Relaxed structures: LaPdGe2Si

Biaxial strain was applied to LaPdGe2Si in the (100) plane. Positive strain is tensile. Indices refer to the conventional cell of the ordered crystal (I4mm). The atoms and the rest of the lattice relaxed, so that the only stress is the imposed one.

LaPdGe2Si (I4mm), relaxed in LDA (VASP):
{"group": "I4mm", "cell": {"a": 4.42, "c": 9.626}, "sites": [["Ge", "4b", 0, 0.5, 0.2612], ["La", "2a", 0, 0, 0.0016], ["Pd", "2a", 0, 0, 0.6444], ["Si", "2a", 0, 0, 0.4012]]}

LaPdGe2Si (I4mm), relaxed in OFR2 (VASP):
{"group": "I4mm", "cell": {"a": 4.46, "c": 9.673}, "sites": [["Ge", "4b", 0, 0.5, 0.2614], ["La", "2a", 0, 0, 0.0024], ["Pd", "2a", 0, 0, 0.6445], ["Si", "2a", 0, 0, 0.3998]]}

LaPdGe2Si (I4mm), relaxed in HISS (our DFT code):
{"group": "I4mm", "cell": {"a": 4.444, "c": 9.747}, "sites": [["Ge", "4b", 0, 0.5, 0.2622], ["La", "2a", 0, 0, 0.0027], ["Pd", "2a", 0, 0, 0.6433], ["Si", "2a", 0, 0, 0.3991]]}

LaPdGe2Si (I4mm), relaxed in HSE06 (our DFT code):
{"group": "I4mm", "cell": {"a": 4.46, "c": 9.764}, "sites": [["Ge", "4b", 0, 0.5, 0.2619], ["La", "2a", 0, 0, 0.0023], ["Pd", "2a", 0, 0, 0.6436], ["Si", "2a", 0, 0, 0.3999]]}

LaPdGe2Si (I4mm), relaxed in AM05 (SIESTA):
{"group": "I4mm", "cell": {"a": 4.448, "c": 9.705}, "sites": [["Ge", "4b", 0, 0.5, 0.262], ["La", "2a", 0, 0, 0.0034], ["Pd", "2a", 0, 0, 0.6428], ["Si", "2a", 0, 0, 0.3994]]}

LaPdGe2Si (I4mm), -2% biaxial strain in the (100) plane, relaxed in r2SCAN (our DFT code):
{"group": "Imm2", "cell": {"a": 4.39, "b": 4.575, "c": 9.557}, "sites": [["Ge", "2a", 0, 0, 0.2416], ["Ge", "2a", 0, 0, 0.735], ["La", "2b", 0, 0.5, 0.995], ["Pd", "2b", 0, 0.5, 0.3558], ["Si", "2b", 0, 0.5, 0.603]]}

LaPdGe2Si (I4mm), -2% biaxial strain in the (100) plane, relaxed in PBEsol (our DFT code):
{"group": "Imm2", "cell": {"a": 4.349, "b": 4.533, "c": 9.497}, "sites": [["Ge", "2b", 0, 0.5, 0.242], ["Ge", "2b", 0, 0.5, 0.7347], ["La", "2a", 0, 0, 0.9957], ["Pd", "2a", 0, 0, 0.3559], ["Si", "2a", 0, 0, 0.602]]}

LaPdGe2Si (I4mm), -2% biaxial strain in the (100) plane, relaxed in LDA (VASP):
{"group": "Imm2", "cell": {"a": 4.332, "b": 4.515, "c": 9.434}, "sites": [["Ge", "2b", 0, 0.5, 0.2425], ["Ge", "2b", 0, 0.5, 0.7351], ["La", "2a", 0, 0, 0.9958], ["Pd", "2a", 0, 0, 0.3554], ["Si", "2a", 0, 0, 0.6016]]}

LaPdGe2Si (I4mm), -2% biaxial strain in the (100) plane, relaxed in OFR2 (VASP):
{"group": "Imm2", "cell": {"a": 4.371, "b": 4.554, "c": 9.481}, "sites": [["Ge", "2b", 0, 0.5, 0.2423], ["Ge", "2b", 0, 0.5, 0.7349], ["La", "2a", 0, 0, 0.995], ["Pd", "2a", 0, 0, 0.3553], ["Si", "2a", 0, 0, 0.603]]}

LaPdGe2Si (I4mm), -2% biaxial strain in the (100) plane, relaxed in HISS (our DFT code):
{"group": "Imm2", "cell": {"a": 4.356, "b": 4.515, "c": 9.549}, "sites": [["Ge", "2a", 0, 0, 0.24], ["Ge", "2a", 0, 0, 0.736], ["La", "2b", 0, 0.5, 0.9954], ["Pd", "2b", 0, 0.5, 0.3564], ["Si", "2b", 0, 0.5, 0.6026]]}

LaPdGe2Si (I4mm), -2% biaxial strain in the (100) plane, relaxed in HSE06 (our DFT code):
{"group": "Imm2", "cell": {"a": 4.37, "b": 4.53, "c": 9.568}, "sites": [["Ge", "2b", 0, 0.5, 0.2404], ["Ge", "2b", 0, 0.5, 0.7361], ["La", "2a", 0, 0, 0.9957], ["Pd", "2a", 0, 0, 0.3563], ["Si", "2a", 0, 0, 0.602]]}

LaPdGe2Si (I4mm), -1% biaxial strain in the (100) plane, relaxed in r2SCAN (our DFT code):
{"group": "Imm2", "cell": {"a": 4.435, "b": 4.535, "c": 9.654}, "sites": [["Ge", "2a", 0, 0, 0.2404], ["Ge", "2a", 0, 0, 0.7363], ["La", "2b", 0, 0.5, 0.9962], ["Pd", "2b", 0, 0.5, 0.3558], ["Si", "2b", 0, 0.5, 0.6017]]}

LaPdGe2Si (I4mm), -1% biaxial strain in the (100) plane, relaxed in PBEsol (our DFT code):
{"group": "Imm2", "cell": {"a": 4.393, "b": 4.492, "c": 9.594}, "sites": [["Ge", "2a", 0, 0, 0.2406], ["Ge", "2a", 0, 0, 0.7363], ["La", "2b", 0, 0.5, 0.997], ["Pd", "2b", 0, 0.5, 0.3559], ["Si", "2b", 0, 0.5, 0.6006]]}

LaPdGe2Si (I4mm), -1% biaxial strain in the (100) plane, relaxed in LDA (VASP):
{"group": "Imm2", "cell": {"a": 4.376, "b": 4.473, "c": 9.53}, "sites": [["Ge", "2a", 0, 0, 0.2409], ["Ge", "2a", 0, 0, 0.7367], ["La", "2b", 0, 0.5, 0.9971], ["Pd", "2b", 0, 0.5, 0.3554], ["Si", "2b", 0, 0.5, 0.6002]]}

LaPdGe2Si (I4mm), -1% biaxial strain in the (100) plane, relaxed in OFR2 (VASP):
{"group": "Imm2", "cell": {"a": 4.415, "b": 4.512, "c": 9.577}, "sites": [["Ge", "2b", 0, 0.5, 0.2407], ["Ge", "2b", 0, 0.5, 0.7364], ["La", "2a", 0, 0, 0.9963], ["Pd", "2a", 0, 0, 0.3554], ["Si", "2a", 0, 0, 0.6016]]}

LaPdGe2Si (I4mm), -1% biaxial strain in the (100) plane, relaxed in HISS (our DFT code):
{"group": "Imm2", "cell": {"a": 4.401, "b": 4.481, "c": 9.647}, "sites": [["Ge", "2b", 0, 0.5, 0.2389], ["Ge", "2b", 0, 0.5, 0.7369], ["La", "2a", 0, 0, 0.9963], ["Pd", "2a", 0, 0, 0.3565], ["Si", "2a", 0, 0, 0.6018]]}

LaPdGe2Si (I4mm), -1% biaxial strain in the (100) plane, relaxed in HSE06 (our DFT code):
{"group": "Imm2", "cell": {"a": 4.415, "b": 4.496, "c": 9.666}, "sites": [["Ge", "2a", 0, 0, 0.2392], ["Ge", "2a", 0, 0, 0.7371], ["La", "2b", 0, 0.5, 0.9966], ["Pd", "2b", 0, 0.5, 0.3563], ["Si", "2b", 0, 0.5, 0.6011]]}

LaPdGe2Si (I4mm), +1% biaxial strain in the (100) plane, relaxed in r2SCAN (our DFT code):
{"group": "Imm2", "cell": {"a": 4.425, "b": 4.525, "c": 9.849}, "sites": [["Ge", "2a", 0, 0, 0.2637], ["Ge", "2a", 0, 0, 0.76], ["La", "2b", 0, 0.5, 0.0013], ["Pd", "2b", 0, 0.5, 0.6437], ["Si", "2b", 0, 0.5, 0.4009]]}

LaPdGe2Si (I4mm), +1% biaxial strain in the (100) plane, relaxed in PBEsol (our DFT code):
{"group": "Imm2", "cell": {"a": 4.385, "b": 4.482, "c": 9.788}, "sites": [["Ge", "2a", 0, 0, 0.2637], ["Ge", "2a", 0, 0, 0.7598], ["La", "2b", 0, 0.5, 0.0005], ["Pd", "2b", 0, 0.5, 0.6436], ["Si", "2b", 0, 0.5, 0.4019]]}

LaPdGe2Si (I4mm), +1% biaxial strain in the (100) plane, relaxed in LDA (VASP):
{"group": "Imm2", "cell": {"a": 4.368, "b": 4.464, "c": 9.723}, "sites": [["Ge", "2a", 0, 0, 0.2633], ["Ge", "2a", 0, 0, 0.7594], ["La", "2b", 0, 0.5, 0.0004], ["Pd", "2b", 0, 0.5, 0.6441], ["Si", "2b", 0, 0.5, 0.4024]]}

LaPdGe2Si (I4mm), +1% biaxial strain in the (100) plane, relaxed in OFR2 (VASP):
{"group": "Imm2", "cell": {"a": 4.402, "b": 4.504, "c": 9.771}, "sites": [["Ge", "2b", 0, 0.5, 0.2641], ["Ge", "2b", 0, 0.5, 0.7593], ["La", "2a", 0, 0, 0.0011], ["Pd", "2a", 0, 0, 0.6441], ["Si", "2a", 0, 0, 0.401]]}

LaPdGe2Si (I4mm), +1% biaxial strain in the (100) plane, relaxed in HISS (our DFT code):
{"group": "Imm2", "cell": {"a": 4.409, "b": 4.49, "c": 9.842}, "sites": [["Ge", "2b", 0, 0.5, 0.2632], ["Ge", "2b", 0, 0.5, 0.7614], ["La", "2a", 0, 0, 0.0017], ["Pd", "2a", 0, 0, 0.6432], ["Si", "2a", 0, 0, 0.4]]}

LaPdGe2Si (I4mm), +1% biaxial strain in the (100) plane, relaxed in HSE06 (our DFT code):
{"group": "Imm2", "cell": {"a": 4.422, "b": 4.504, "c": 9.861}, "sites": [["Ge", "2a", 0, 0, 0.263], ["Ge", "2a", 0, 0, 0.7611], ["La", "2b", 0, 0.5, 0.0012], ["Pd", "2b", 0, 0.5, 0.6434], ["Si", "2b", 0, 0.5, 0.4009]]}

LaPdGe2Si (I4mm), +2% biaxial strain in the (100) plane, relaxed in r2SCAN (our DFT code):
{"group": "Imm2", "cell": {"a": 4.383, "b": 4.569, "c": 9.947}, "sites": [["Ge", "2a", 0, 0, 0.265], ["Ge", "2a", 0, 0, 0.7592], ["La", "2b", 0, 0.5, 0.0003], ["Pd", "2b", 0, 0.5, 0.6434], ["Si", "2b", 0, 0.5, 0.4017]]}

LaPdGe2Si (I4mm), +2% biaxial strain in the (100) plane, relaxed in PBEsol (our DFT code):
{"group": "Imm2", "cell": {"a": 4.343, "b": 4.526, "c": 9.885}, "sites": [["Ge", "2a", 0, 0, 0.2652], ["Ge", "2a", 0, 0, 0.7588], ["La", "2b", 0, 0.5, 0.9994], ["Pd", "2b", 0, 0.5, 0.6433], ["Si", "2b", 0, 0.5, 0.4028]]}

LaPdGe2Si (I4mm), +2% biaxial strain in the (100) plane, relaxed in LDA (VASP):
{"group": "Imm2", "cell": {"a": 4.326, "b": 4.508, "c": 9.819}, "sites": [["Ge", "2b", 0, 0.5, 0.2649], ["Ge", "2b", 0, 0.5, 0.7584], ["La", "2a", 0, 0, 0.9993], ["Pd", "2a", 0, 0, 0.6438], ["Si", "2a", 0, 0, 0.4033]]}

LaPdGe2Si (I4mm), +2% biaxial strain in the (100) plane, relaxed in OFR2 (VASP):
{"group": "Imm2", "cell": {"a": 4.36, "b": 4.549, "c": 9.867}, "sites": [["Ge", "2a", 0, 0, 0.2654], ["Ge", "2a", 0, 0, 0.7584], ["La", "2b", 0, 0.5, 0.0001], ["Pd", "2b", 0, 0.5, 0.6438], ["Si", "2b", 0, 0.5, 0.4019]]}

LaPdGe2Si (I4mm), +2% biaxial strain in the (100) plane, relaxed in HISS (our DFT code):
{"group": "Imm2", "cell": {"a": 4.368, "b": 4.534, "c": 9.939}, "sites": [["Ge", "2a", 0, 0, 0.2643], ["Ge", "2a", 0, 0, 0.7607], ["La", "2b", 0, 0.5, 0.0005], ["Pd", "2b", 0, 0.5, 0.643], ["Si", "2b", 0, 0.5, 0.4011]]}

LaPdGe2Si (I4mm), +2% biaxial strain in the (100) plane, relaxed in HSE06 (our DFT code):
{"group": "Imm2", "cell": {"a": 4.382, "b": 4.549, "c": 9.959}, "sites": [["Ge", "2a", 0, 0, 0.2641], ["Ge", "2a", 0, 0, 0.7603], ["La", "2b", 0, 0.5, 0], ["Pd", "2b", 0, 0.5, 0.6433], ["Si", "2b", 0, 0.5, 0.402]]}

LaPdGe2Si (I4mm), +2% biaxial strain in the (100) plane, relaxed in AM05 (SIESTA):
{"group": "Imm2", "cell": {"a": 4.352, "b": 4.537, "c": 9.897}, "sites": [["Ge", "2b", 0, 0.5, 0.2658], ["Ge", "2b", 0, 0.5, 0.7591], ["La", "2a", 0, 0, 0.0013], ["Pd", "2a", 0, 0, 0.642], ["Si", "2a", 0, 0, 0.4013]]}

LaPdGe2Si (I4mm), +2% biaxial strain in the (100) plane, other dimensions held, relaxed in r2SCAN (our DFT code):
{"group": "Imm2", "cell": {"a": 4.48, "b": 4.569, "c": 9.947}, "sites": [["Ge", "2b", 0, 0.5, 0.2631], ["Ge", "2b", 0, 0.5, 0.7598], ["La", "2a", 0, 0, 0.0002], ["Pd", "2a", 0, 0, 0.6447], ["Si", "2a", 0, 0, 0.4018]]}

LaPdGe2Si (I4mm), +2% biaxial strain in the (100) plane, other dimensions held, relaxed in PBEsol (our DFT code):
{"group": "Imm2", "cell": {"a": 4.438, "b": 4.526, "c": 9.885}, "sites": [["Ge", "2a", 0, 0, 0.2631], ["Ge", "2a", 0, 0, 0.7596], ["La", "2b", 0, 0.5, 0.9994], ["Pd", "2b", 0, 0.5, 0.6446], ["Si", "2b", 0, 0.5, 0.4029]]}

LaPdGe2Si (I4mm), +2% biaxial strain in the (100) plane, other dimensions held, relaxed in LDA (VASP):
{"group": "Imm2", "cell": {"a": 4.42, "b": 4.508, "c": 9.819}, "sites": [["Ge", "2a", 0, 0, 0.2627], ["Ge", "2a", 0, 0, 0.7592], ["La", "2b", 0, 0.5, 0.9992], ["Pd", "2b", 0, 0.5, 0.6451], ["Si", "2b", 0, 0.5, 0.4034]]}

LaPdGe2Si (I4mm), +2% biaxial strain in the (100) plane, other dimensions held, relaxed in OFR2 (VASP):
{"group": "Imm2", "cell": {"a": 4.46, "b": 4.549, "c": 9.867}, "sites": [["Ge", "2b", 0, 0.5, 0.2632], ["Ge", "2b", 0, 0.5, 0.7592], ["La", "2a", 0, 0, 0.9999], ["Pd", "2a", 0, 0, 0.6452], ["Si", "2a", 0, 0, 0.402]]}

LaPdGe2Si (I4mm), +2% biaxial strain in the (100) plane, other dimensions held, relaxed in HISS (our DFT code):
{"group": "Imm2", "cell": {"a": 4.445, "b": 4.534, "c": 9.939}, "sites": [["Ge", "2b", 0, 0.5, 0.263], ["Ge", "2b", 0, 0.5, 0.7612], ["La", "2a", 0, 0, 0.0007], ["Pd", "2a", 0, 0, 0.6439], ["Si", "2a", 0, 0, 0.4008]]}

LaPdGe2Si (I4mm), +2% biaxial strain in the (100) plane, other dimensions held, relaxed in HSE06 (our DFT code):
{"group": "Imm2", "cell": {"a": 4.46, "b": 4.549, "c": 9.959}, "sites": [["Ge", "2a", 0, 0, 0.2627], ["Ge", "2a", 0, 0, 0.7608], ["La", "2b", 0, 0.5, 0.0001], ["Pd", "2b", 0, 0.5, 0.6442], ["Si", "2b", 0, 0.5, 0.4017]]}
